Relaxed structures: InGa3Al2N6

The amount of C in InGa3Al2N6 was varied, by putting it in place of one N atom (next to 1 Ga and 3 In) in cells of 48 and 12 atoms. In each cell the atoms and the lattice relaxed.

C substituting for N (next to 1 Ga and 3 In) in InGa3Al2N6 (P3m1), 4.17% C, relaxed in PBE (VASP):
{"group": "P3m1", "cell": {"a": 6.478, "c": 15.965}, "sites": [["Al", "1a", 0, 0, 0.0024], ["Al", "1b", "1/3", "2/3", 0.1574], ["Al", "3d", 0.0003, 0.5001, 0.0025], ["Al", "3d", 0.3332, 0.1666, 0.1577], ["C", "1a", 0, 0, 0.5563], ["Ga", "1a", 0, 0, 0.3176], ["Ga", "1a", 0, 0, 0.6791], ["Ga", "1b", "1/3", "2/3", 0.842], ["Ga", "3d", 0.0006, 0.5003, 0.317], ["Ga", "3d", 0.334, 0.167, 0.8427], ["Ga", "3d", 0.5007, 0.0013, 0.6782], ["In", "1b", "1/3", "2/3", 0.4977], ["In", "3d", 0.332, 0.166, 0.4944], ["N", "1a", 0, 0, 0.1933], ["N", "1a", 0, 0, 0.8833], ["N", "1b", "1/3", "2/3", 0.0386], ["N", "1b", "1/3", "2/3", 0.3589], ["N", "1b", "1/3", "2/3", 0.7174], ["N", "3d", 0.0005, 0.5003, 0.193], ["N", "3d", 0.0006, 0.5003, 0.8834], ["N", "3d", 0.3333, 0.1667, 0.0386], ["N", "3d", 0.3349, 0.1674, 0.3567], ["N", "3d", 0.3349, 0.1675, 0.7194], ["N", "3d", 0.5011, 0.0023, 0.5548]]}

C substituting for N (next to 1 Ga and 3 In) in InGa3Al2N6 (P3m1), 16.7% C, spin-polarized, relaxed in PBE (VASP):
12
Lattice="1.613 2.7937 0 1.613 -2.7937 0 0 0 -16.1997" pbc="T T T"
N 1.613 -0.931 -14.348
Ga 0 0 -13.685
N 0 0 -11.717
Ga 1.613 -0.931 -11.047
C 1.613 -0.931 -9.034
In 0 0 -7.929
N 0 0 -5.732
Ga 1.613 -0.931 -5.082
N 1.613 -0.931 -3.104
Al 0 0 -2.53
N 0 0 -0.632
Al 1.613 -0.931 -0.046
